LiCrSe2 (R3m)

This crystal was built from CuCrSe2 (R3m) by replacing Cu by Li.

How was it computed?
The geometry is from r2SCAN (our DFT code, 500 eV cutoff) under symmetry constraints. Single-point runs followed with PBEsol+SOC (VASP). Values from the hybrid HSE06 (our DFT code) and PBEsol (our DFT code) follow a separate relaxation.

Computing times, on virtual CPUs of a shared AMD EPYC server
Method | k-points | One run
r2SCAN (our DFT code) | 12×12×12 | 3.7 min on 1 CPU
PBEsol (our DFT code) | 12×12×12 | 93 s on 1 CPU
PBEsol+SOC (VASP) | 12×12×12 | not given
r2SCAN+rVV10 (our DFT code) | 12×12×12 | 82 s on 1 CPU
mTASK (VASP) | 12×12×12 | not given
HSE06 (our DFT code) | 11×11×11 | 55 s on 16 CPUs
HSE12s (our DFT code) | 11×11×11 | 64 s on 16 CPUs
PBEsol+DMFT (w2dynamics) | 10×10×10 | not given
One run is the wall time to compute the 4-atom cell from scratch, at fixed geometry with those k-points, plus any analysis of its bands, orbitals and charges, which differs between methods. DMFT's k-points and times are for primitive cells, which can have fewer atoms, and one run covers its bands and all the iterations of its loop.

Bulk LiCrSe2 was computed with parallel spins. At its relaxed geometry under PBEsol, the lower of two antiparallel starts ends within 15 meV per magnetic atom, so the true order is left open.

Where are the atoms?
data_LiCrSe2
_symmetry_space_group_name_H-M 'R3m'
_symmetry_Int_Tables_number 160
_cell_length_a 3.709
_cell_length_b 3.709
_cell_length_c 20.279
_cell_angle_alpha 90
_cell_angle_beta 90
_cell_angle_gamma 120
loop_
_atom_site_label
_atom_site_fract_x
_atom_site_fract_y
_atom_site_fract_z
Cr1 0 0 0.1459
Li1 0 0 0.0014
Se1 0 0 0.4068
Se2 0 0 0.878

What is known of its stability?
At 0 K, r2SCAN finds no imaginary vibration at the zone centre, though PBEsol finds almost no stiffness against one strain.

What does the calculation predict?
Property | Method and value
Band gap (eV) | r2SCAN gives 0.99, HSE06 gives 1.37, PBEsol gives 0.70, PBEsol+SOC gives 0.54
Formation energy (eV/atom) | r2SCAN gives −1.078, HSE06 gives −1.087, PBEsol gives −0.765
Spin moment per atom (μB) | r2SCAN gives 0.75, HSE06 gives 0.75, PBEsol gives 0.75, PBEsol+SOC gives 0.75
Volume per atom (Å³) | r2SCAN gives 20.13, HSE06 gives 20.06, PBEsol gives 19.43
Bulk modulus (GPa) | HSE06 gives 53
Harmonic-mean electron mass (m_e) | r2SCAN gives 0.647, HSE06 gives 0.574, PBEsol gives 0.619

In r2SCAN the valence edge is mainly Se p. Dynamical mean-field theory (PBEsol+DMFT in w2dynamics; U = 4.5 eV and J = 0.7 eV on Cr d; a static U of 3 eV on Se p) describes the paramagnet at 600 K. Such results depend on U and J, and a gap is typically 0.6 eV off. The paramagnet is an insulator, whose states are 49% Cr d just below the gap and 53% just above. It has a gap of about 1.1 eV and unscreened d moments of up to 3.2 μB.